Relaxed structures: LiTaSe3

In LiTaSe3, a fraction x of the Ta atoms was replaced by Nb. Every composition used one cell of 10 atoms with 2 of these sites, and the atoms and the lattice relaxed.

LiTaSe3 (R3c), relaxed in HSE06 (our DFT code):
{"group": "R3c", "cell": {"a": 6.581, "c": 17.584}, "sites": [["Li", "6a", 0, 0, 0.4804], ["Se", "18b", 0.0281, 0.3359, 0.3751], ["Ta", "6a", 0, 0, 0.3071]]}

LiTaSe3 (R3c), relaxed in SCAN+rVV10 (VASP):
{"group": "R3c", "cell": {"a": 6.547, "c": 17.58}, "sites": [["Li", "6a", 0, 0, 0.4799], ["Se", "18b", 0.0254, 0.3355, 0.3752], ["Ta", "6a", 0, 0, 0.3073]]}

LiTaSe3 (R3c), relaxed in HISS+SOC (our DFT code):
{"group": "R3c", "cell": {"a": 6.566, "c": 17.515}, "sites": [["Li", "6a", 0, 0, 0.4817], ["Se", "18b", 0.0286, 0.3355, 0.3749], ["Ta", "6a", 0, 0, 0.3065]]}

Li2TaNbSe6 (R3), relaxed in HSE06 (our DFT code):
{"group": "R3", "cell": {"a": 6.588, "c": 17.648}, "sites": [["Li", "3a", 0, 0, 0.4796], ["Li", "3a", 0, 0, 0.9811], ["Nb", "3a", 0, 0, 0.809], ["Se", "9b", 0.0275, 0.3353, 0.3746], ["Se", "9b", 0.029, 0.6924, 0.8748], ["Ta", "3a", 0, 0, 0.3079]]}

Li2TaNbSe6 (R3), relaxed in PBEsol (our DFT code):
{"group": "R3", "cell": {"a": 6.534, "c": 17.371}, "sites": [["Li", "3a", 0, 0, 0.0208], ["Li", "3a", 0, 0, 0.5215], ["Nb", "3a", 0, 0, 0.1938], ["Se", "9b", 0.0039, 0.3591, 0.9573], ["Se", "9b", 0.006, 0.6451, 0.4572], ["Ta", "3a", 0, 0, 0.6946]]}

Li2TaNbSe6 (R3), relaxed in r2SCAN (our DFT code):
{"group": "R3", "cell": {"a": 6.607, "c": 17.697}, "sites": [["Li", "3a", 0, 0, 0.4799], ["Li", "3a", 0, 0, 0.9813], ["Nb", "3a", 0, 0, 0.808], ["Se", "9b", 0.0263, 0.3342, 0.3747], ["Se", "9b", 0.0283, 0.6917, 0.8752], ["Ta", "3a", 0, 0, 0.307]]}

Li2TaNbSe6 (R3), relaxed in HISS+SOC (our DFT code):
{"group": "R3", "cell": {"a": 6.574, "c": 17.592}, "sites": [["Li", "3a", 0, 0, 0.4807], ["Li", "3a", 0, 0, 0.9825], ["Nb", "3a", 0, 0, 0.8086], ["Se", "9b", 0.028, 0.3349, 0.3743], ["Se", "9b", 0.0296, 0.6934, 0.8746], ["Ta", "3a", 0, 0, 0.3075]]}

LiNbSe3 (R3c), relaxed in HSE06 (our DFT code) (doubtful: two programs disagree under PBEsol):
{"group": "R3c", "cell": {"a": 6.594, "c": 17.714}, "sites": [["Li", "6a", 0, 0, 0.0198], ["Nb", "6a", 0, 0, 0.1904], ["Se", "18b", 0.0024, 0.3614, 0.959]]}

LiNbSe3 (R3c), relaxed in SCAN+rVV10 (VASP):
{"group": "R3c", "cell": {"a": 6.571, "c": 17.693}, "sites": [["Li", "6a", 0, 0, 0.4799], ["Nb", "6a", 0, 0, 0.3084], ["Se", "18b", 0.0249, 0.3359, 0.3749]]}

LiNbSe3 (R3c), relaxed in HISS+SOC (our DFT code):
{"group": "R3c", "cell": {"a": 6.582, "c": 17.676}, "sites": [["Li", "6a", 0, 0, 0.0185], ["Nb", "6a", 0, 0, 0.1906], ["Se", "18b", 0.002, 0.3622, 0.9593]]}
